Crystal record: CdZn3S3Se (P3m1)

CdZn3S3Se was built from MgZn3S3Se (P3m1; itself made from ZnS by substitution) by replacing Mg by Cd.

PBEsol: plane-wave DFT (GPAW), gave the structure
HSEsol: hybrid DFT (VASP), at the PBEsol geometry
PET-OMat-S: machine-learned potential, relaxed for itself
r2SCAN: meta-GGA DFT (VASP), relaxed for itself

Computing times, on virtual CPUs of a shared server
Method | k-points | One run
PBEsol (GPAW) | 7×7×2 | 4.1 min on 2 CPUs
r2SCAN (VASP) | 7×7×2 | not given
HSEsol (VASP) | 4×4×1 | not given
PET-OMat-S | n/a | under 1 s on 1 CPU
One run is the wall time to compute the 8-atom cell from scratch, at fixed geometry with those k-points, plus any analysis of its bands, orbitals and charges, which differs between methods.

The formation energy's elemental references include the S8 molecule.

The crystal is trigonal, P3m1 (No. 156), with a = 3.904 Å, c = 12.900 Å. Its sites are Cd 1b (1/3, 2/3, 0.7465); S 1a (0, 0, 0.1966), 1b (1/3, 2/3, 0.4328), 1a (0, 0, 0.6676); Zn 1a (0, 0, 0.0170), 1b (1/3, 2/3, 0.2526), 1a (0, 0, 0.4882); Se 1b (1/3, 2/3, 0.9486). Cd has 3 S at 2.47 and 1 Se at 2.61 Å.

Property | Method and value
Band gap (eV) | PBEsol gives 1.39, HSEsol gives 2.53, r2SCAN gives 1.98
Formation energy (eV/atom) | PBEsol gives −0.724, PET-OMat-S gives −0.731
Volume per atom (Å³) | PBEsol gives 21.28, PET-OMat-S gives 22.48, r2SCAN gives 21.75
Bulk modulus (GPa) | PBEsol gives 70, PET-OMat-S gives 61
Harmonic-mean electron mass (m_e) | PBEsol gives 0.137, r2SCAN gives 0.169
Harmonic-mean hole mass (m_e) | PBEsol gives 0.35, r2SCAN gives 0.42
Shear modulus (GPa) | PBEsol gives 26, PET-OMat-S gives 26
Highest TO phonon at Γ (cm⁻¹) | PBEsol gives 338, PET-OMat-S gives 324

In PBEsol the gap is direct; the valence edge is mainly S p and Se p; the conduction edge is mainly Zn s and S s.

At 0 K, PBEsol finds no imaginary vibration at the zone centre.